Relaxed structures: In3Ga2P3As2

One point defect at a time was put into In3Ga2P3As2: Ga vacancy (next to 3 As and 1 P); As vacancy (next to 3 Ga and 1 In); As vacancy (next to 1 Ga and 3 In). The perfect cell has 30 atoms. Its lattice was held, and the atoms relaxed.

In3Ga2P3As2 (Cm), relaxed in r2SCAN (VASP):
{"group": "Cm", "cell": {"a": 7.11, "b": 4.105, "c": 16.993, "beta": 98.02}, "sites": [["As", "2a", 0.0542, 0, 0.1621], ["As", "2a", 0.3454, 0.5, 0.5366], ["Ga", "2a", 0.2972, 0.5, 0.3914], ["Ga", "2a", 0.4031, 0, 0.209], ["In", "2a", 0.0014, 0, 0.0052], ["In", "2a", 0.1005, 0.5, 0.8005], ["In", "2a", 0.1986, 0, 0.5963], ["P", "2a", 0.1503, 0.5, 0.9519], ["P", "2a", 0.2494, 0, 0.7473], ["P", "2a", 0.45, 0, 0.3496]]}

In3Ga2P3As2 (Cm), relaxed in PBEsol (Quantum ESPRESSO):
{"group": "Cm", "cell": {"a": 7.085, "b": 4.09, "c": 16.927, "beta": 98.02}, "sites": [["As", "2a", 0.1546, 0, 0.4633], ["As", "2a", 0.4458, 0.5, 0.8381], ["Ga", "2a", 0.0968, 0.5, 0.7911], ["Ga", "2a", 0.203, 0, 0.609], ["In", "2a", 0.3012, 0.5, 0.4032], ["In", "2a", 0.3995, 0, 0.1994], ["In", "2a", 0.4988, 0.5, 0.995], ["P", "2a", 0.05, 0.5, 0.6503], ["P", "2a", 0.2505, 0.5, 0.2524], ["P", "2a", 0.3498, 0, 0.0481]]}

A neutral Ga vacancy (next to 3 As and 1 P) in In3Ga2P3As2 (Cm), 30-atom cell, spin-polarized, relaxed in r2SCAN (VASP):
29
Lattice="-6.1578 3.5552 0 6.1578 3.5552 0 -2.0526 -1.1851 -16.8268" pbc="T T T"
P -2.058 1.182 -16.044
P -4.106 4.737 -16.047
P -0.004 4.741 -16.047
In -2.049 1.187 -13.501
In -4.103 4.738 -13.504
In 0 4.743 -13.504
P -6.154 3.555 -12.575
P -2.051 3.558 -12.575
P 2.053 3.555 -12.582
In 0.002 0.001 -10.031
In -2.05 3.557 -10.031
In 2.054 3.556 -10.038
As -4.099 2.366 -8.989
As -0.002 2.369 -8.989
As 4.105 2.377 -8.989
Ga -4.105 2.373 -6.506
Ga 0.006 2.374 -6.506
Ga -2.05 5.924 -6.506
P -2.049 1.187 -5.879
P -4.103 4.741 -5.833
P 0.002 4.742 -5.833
Ga -4.102 4.735 -3.439
Ga -0.003 4.745 -3.439
As -0.113 0.065 -2.798
As -2.053 3.425 -2.798
As 2.144 3.608 -2.786
In -0.007 0.001 -0.168
In -2.055 3.548 -0.168
In 2.054 3.556 -0.157

A neutral Ga vacancy (next to 3 As and 1 P) in In3Ga2P3As2 (Cm), 30-atom cell, spin-polarized, relaxed in PBEsol (Quantum ESPRESSO) (doubtful):
29
Lattice="-6.1355 3.5423 0 6.1355 3.5423 0 -2.0452 -1.1808 -16.7617" pbc="T T T"
P -2.054 1.176 -16.002
P -4.098 4.713 -16.011
P -0.013 4.721 -16.011
In -2.041 1.183 -13.456
In -4.089 4.718 -13.468
In -0.004 4.727 -13.468
P -6.131 3.541 -12.535
P -2.045 3.547 -12.535
P 2.042 3.541 -12.548
In -6.128 3.542 -9.991
In -2.042 3.549 -9.991
In 2.047 3.544 -10.004
As -4.076 2.354 -8.935
As -0.003 2.36 -8.938
As 4.091 2.378 -8.935
Ga -4.037 2.341 -6.438
Ga -0.034 2.342 -6.445
Ga 4.099 2.417 -6.438
P 2.053 1.186 -5.826
P 0.008 4.727 -5.826
P -2.031 1.189 -5.624
Ga 2.042 1.179 -3.438
Ga -0.003 4.721 -3.438
As -0.174 0.094 -2.833
As -2.05 3.345 -2.833
As 2.201 3.632 -2.817
In -0.018 0.002 -0.193
In -2.053 3.525 -0.193
In 2.042 3.54 -0.184

A neutral As vacancy (next to 3 Ga and 1 In) in In3Ga2P3As2 (Cm), 30-atom cell, relaxed in r2SCAN (VASP):
29
Lattice="-6.1578 3.5552 0 6.1578 3.5552 0 -2.0526 -1.1851 -16.8268" pbc="T T T"
P -2.293 1.189 -16.156
P -4.222 4.53 -16.156
P -0.027 4.725 -16.082
In -2.155 1.187 -13.574
In -4.155 4.651 -13.574
In -0.011 4.734 -13.519
P -0.081 -0.001 -12.618
P -2.078 3.541 -12.602
P 2.011 3.485 -12.618
In -0.018 0.016 -10.051
In 2.057 3.532 -10.051
In -2.032 3.567 -10.029
As -4.101 2.373 -9.043
As 0.016 2.365 -8.968
As 4.109 2.387 -8.968
Ga -4.005 2.428 -6.583
Ga 0.065 2.357 -6.488
Ga 4.126 2.433 -6.488
P 0.049 4.768 -5.88
P -2.007 1.27 -5.717
P -4.009 4.738 -5.717
Ga 0.442 4.995 -3.613
Ga -2.022 1.367 -3.273
Ga -3.933 4.676 -3.273
As 0.024 0.065 -2.644
As 2.121 3.543 -2.644
In -2.268 3.431 -0.728
In 1.931 3.494 0
In -0.113 7.036 0

A neutral As vacancy (next to 3 Ga and 1 In) in In3Ga2P3As2 (Cm), 30-atom cell, relaxed in PBEsol (Quantum ESPRESSO):
29
Lattice="-6.1355 3.5423 0 6.1355 3.5423 0 -2.0452 -1.1808 -16.7617" pbc="T T T"
In -0.124 2.299 -16.756
In -2.162 5.828 -16.756
P -2.299 1.19 -16.1
P -4.209 4.498 -16.1
P -0.019 4.712 -16.027
In -2.151 1.186 -13.529
In -4.139 4.629 -13.529
In -0.007 4.719 -13.472
P -0.085 0.002 -12.579
P -2.067 3.53 -12.559
P 2.004 3.468 -12.579
In -0.022 0.015 -10.024
In 2.047 3.516 -10.024
In -2.026 3.553 -9.996
As -4.091 2.361 -9.012
As 0.015 2.353 -8.933
As 4.091 2.378 -8.933
Ga 0.069 2.346 -6.452
Ga -3.991 2.419 -6.546
Ga 4.112 2.429 -6.452
P 0.049 4.751 -5.862
P -1.998 1.269 -5.683
P -3.99 4.72 -5.683
Ga 0.419 4.965 -3.586
Ga -2.017 1.401 -3.245
Ga -3.886 4.637 -3.245
As 0.025 0.08 -2.627
As 2.127 3.524 -2.627
In -2.259 3.419 -0.746

A neutral As vacancy (next to 1 Ga and 3 In) in In3Ga2P3As2 (Cm), 30-atom cell, relaxed in r2SCAN (VASP):
29
Lattice="-6.1578 3.5552 0 6.1578 3.5552 0 -2.0526 -1.1851 -16.8268" pbc="T T T"
P -2.043 1.2 -15.991
P 2.056 1.187 -16.035
P 0.017 4.741 -15.991
In 2.05 1.184 -13.463
In -2.035 1.179 -13.405
In 0.003 4.758 -13.405
P 0.003 0.002 -12.483
P 2.069 3.538 -12.537
P -2.059 3.578 -12.537
In 2.342 3.169 -9.978
In -2.243 3.999 -9.978
In -0.322 -0.186 -9.878
As -4.1 2.234 -9.151
As -0.115 2.443 -9.151
Ga -4.079 2.362 -6.722
Ga 0.006 2.397 -6.722
Ga 4.141 2.391 -6.344
P 2.07 1.195 -5.982
P -2.028 1.204 -5.936
P 0.029 4.752 -5.936
Ga 2.072 1.196 -3.566
Ga -2.033 1.188 -3.541
Ga 0.013 4.756 -3.541
As -2.039 3.562 -2.756
As 2.065 3.564 -2.756
As 0.023 0.013 -2.741
In 0.021 0.012 -0.061
In -2.044 3.552 -0.082
In 2.054 3.565 -0.082

A neutral As vacancy (next to 1 Ga and 3 In) in In3Ga2P3As2 (Cm), 30-atom cell, relaxed in PBEsol (Quantum ESPRESSO):
29
Lattice="-6.1355 3.5423 0 6.1355 3.5423 0 -2.0452 -1.1808 -16.7617" pbc="T T T"
P 2.046 1.181 -15.965
P -2.037 1.196 -15.921
P 0.018 4.722 -15.921
In 2.039 1.177 -13.404
In -2.029 1.169 -13.348
In -0.002 4.743 -13.348
P 2.058 3.524 -12.48
P -2.055 3.562 -12.48
P -0.001 -0.001 -12.414
In 2.346 3.157 -9.933
In -2.229 3.995 -9.933
In -0.345 -0.199 -9.822
As -4.087 2.228 -9.128
As -0.114 2.431 -9.128
Ga -4.059 2.359 -6.695
Ga 0.013 2.39 -6.695
Ga 4.135 2.387 -6.374
P 2.068 1.194 -5.973
P -2.015 1.206 -5.922
P 0.037 4.737 -5.922
Ga 2.069 1.194 -3.563
Ga -2.026 1.176 -3.532
Ga 0.005 4.743 -3.532
As 0.025 0.015 -2.725
As -2.034 3.545 -2.745
As 2.053 3.551 -2.745
In 0.021 0.012 -0.053
In -2.038 3.538 -0.079
In 2.046 3.551 -0.079
